Relaxed structures: CoPt3

The amount of Zn in CoPt3 was varied, by putting it in place of one Pt atom (next to 4 Co and 8 Pt) in cells of 32, 16 and 8 atoms. In each cell the atoms and the lattice relaxed.

CoPt3 (Pmmm), spin-polarized, relaxed in PBEsol:
{"group": "Pmmm", "cell": {"a": 2.708, "b": 3.81, "c": 5.465}, "sites": [["Co", "1a", 0, 0, 0], ["Pt", "1c", 0, 0, 0.5], ["Pt", "2t", 0.5, 0.5, 0.2391]]}

CoPt3 (Pmmm), spin-polarized, relaxed in HSE06:
{"group": "Pmmm", "cell": {"a": 2.737, "b": 3.942, "c": 5.464}, "sites": [["Co", "1a", 0, 0, 0], ["Pt", "1c", 0, 0, 0.5], ["Pt", "2t", 0.5, 0.5, 0.2474]]}

Zn substituting for Pt (next to 4 Co and 8 Pt) in CoPt3 (Pmmm), 4.17% Zn, spin-polarized, relaxed in r2SCAN:
{"group": "Fmm2", "cell": {"a": 10.881, "b": 15.426, "c": 10.985}, "sites": [["Co", "16e", 0.1246, 0.1254, 0.4995], ["Co", "16e", 0.13, 0.1269, 0.0022], ["Pt", "4a", 0, 0, 0.1057], ["Pt", "4a", 0, 0, 0.379], ["Pt", "4a", 0, 0, 0.6183], ["Pt", "8b", 0.25, 0.25, 0.121], ["Pt", "8b", 0.25, 0.25, 0.3796], ["Pt", "8c", 0, 0.2482, 0.6218], ["Pt", "8c", 0, 0.2496, 0.3805], ["Pt", "8d", 0.2491, 0, 0.3799], ["Pt", "8d", 0.2498, 0, 0.6201], ["Pt", "16e", 0.1237, 0.1227, 0.7549], ["Pt", "16e", 0.1248, 0.1242, 0.2479], ["Zn", "4a", 0, 0, 0.8728]]}

Zn substituting for Pt (next to 4 Co and 8 Pt) in CoPt3 (Pmmm), 4.17% Zn, spin-polarized, relaxed in PBEsol:
{"group": "Fmm2", "cell": {"a": 10.833, "b": 15.194, "c": 10.917}, "sites": [["Co", "16e", 0.126, 0.1252, 0.5], ["Co", "16e", 0.1284, 0.1266, 0.0018], ["Pt", "4a", 0, 0, 0.1087], ["Pt", "4a", 0, 0, 0.3791], ["Pt", "4a", 0, 0, 0.6172], ["Pt", "8b", 0.25, 0.25, 0.1199], ["Pt", "8b", 0.25, 0.25, 0.3797], ["Pt", "8c", 0, 0.2485, 0.6211], ["Pt", "8c", 0, 0.2498, 0.381], ["Pt", "8d", 0.2496, 0, 0.8807], ["Pt", "8d", 0.2499, 0, 0.6197], ["Pt", "16e", 0.1237, 0.1229, 0.7535], ["Pt", "16e", 0.1248, 0.1244, 0.2487], ["Zn", "4a", 0, 0, 0.8751]]}

Zn substituting for Pt (next to 4 Co and 8 Pt) in CoPt3 (Pmmm), 8.33% Zn, spin-polarized, relaxed in r2SCAN:
{"group": "Fmm2", "cell": {"a": 7.719, "b": 10.882, "c": 10.942}, "sites": [["Co", "16e", 0.246, 0.1284, 0.3728], ["Pt", "4a", 0, 0, 0.2568], ["Pt", "4a", 0, 0, 0.4969], ["Pt", "4a", 0, 0, 0.7667], ["Pt", "8c", 0, 0.2477, 0.9942], ["Pt", "8c", 0, 0.25, 0.2532], ["Pt", "16e", 0.2484, 0.1239, 0.1223], ["Zn", "4a", 0, 0, 0.0043]]}

Zn substituting for Pt (next to 4 Co and 8 Pt) in CoPt3 (Pmmm), 8.33% Zn, spin-polarized, relaxed in PBEsol:
{"group": "Fmm2", "cell": {"a": 7.586, "b": 10.836, "c": 10.887}, "sites": [["Co", "16e", 0.2467, 0.1283, 0.127], ["Pt", "4a", 0, 0, 0.005], ["Pt", "4a", 0, 0, 0.2442], ["Pt", "4a", 0, 0, 0.7353], ["Pt", "8c", 0, 0.2478, 0.5052], ["Pt", "8c", 0, 0.2499, 0.7451], ["Pt", "16e", 0.2493, 0.1239, 0.3768], ["Zn", "4a", 0, 0, 0.4997]]}

Zn substituting for Pt (next to 4 Co and 8 Pt) in CoPt3 (Pmmm), 16.7% Zn, spin-polarized, relaxed in r2SCAN (doubtful):
8
Lattice="-2.7117 3.8274 0 -2.7117 -3.8274 0 2.7117 0 5.473" pbc="T T T"
Pt -1.356 1.914 1.321
Zn -1.356 -1.914 1.378
Pt -2.712 0 2.685
Pt 0 0 2.685
Pt -1.356 -1.914 4.171
Pt -1.356 1.914 4.231
Co -2.712 0 5.447
Co 0 0 5.447

Zn substituting for Pt (next to 4 Co and 8 Pt) in CoPt3 (Pmmm), 16.7% Zn, spin-polarized, relaxed in PBEsol:
8
Lattice="-2.6981 3.792 0 -2.6981 -3.792 0 2.6981 0 5.4124" pbc="T T T"
Pt -1.349 1.896 1.303
Zn -1.349 -1.896 1.354
Pt -2.698 0 2.664
Pt 0 0 2.664
Pt -1.349 -1.896 4.13
Pt -1.349 1.896 4.188
Co -2.698 0 5.379
Co 0 0 5.379

Zn substituting for Pt (next to 4 Co and 8 Pt) in CoPt3 (Pmmm), 16.7% Zn, spin-polarized, relaxed in HSE06:
8
Lattice="-2.7291 3.9079 0 -2.7291 -3.9079 0 2.7291 0 5.4564" pbc="T T T"
Pt -1.365 1.954 1.336
Zn -1.365 -1.954 1.431
Pt -2.729 0 2.67
Pt 0 0 2.67
Pt -1.365 -1.954 4.138
Pt -1.365 1.954 4.201
Co -2.729 0 5.418
Co 0 0 5.418
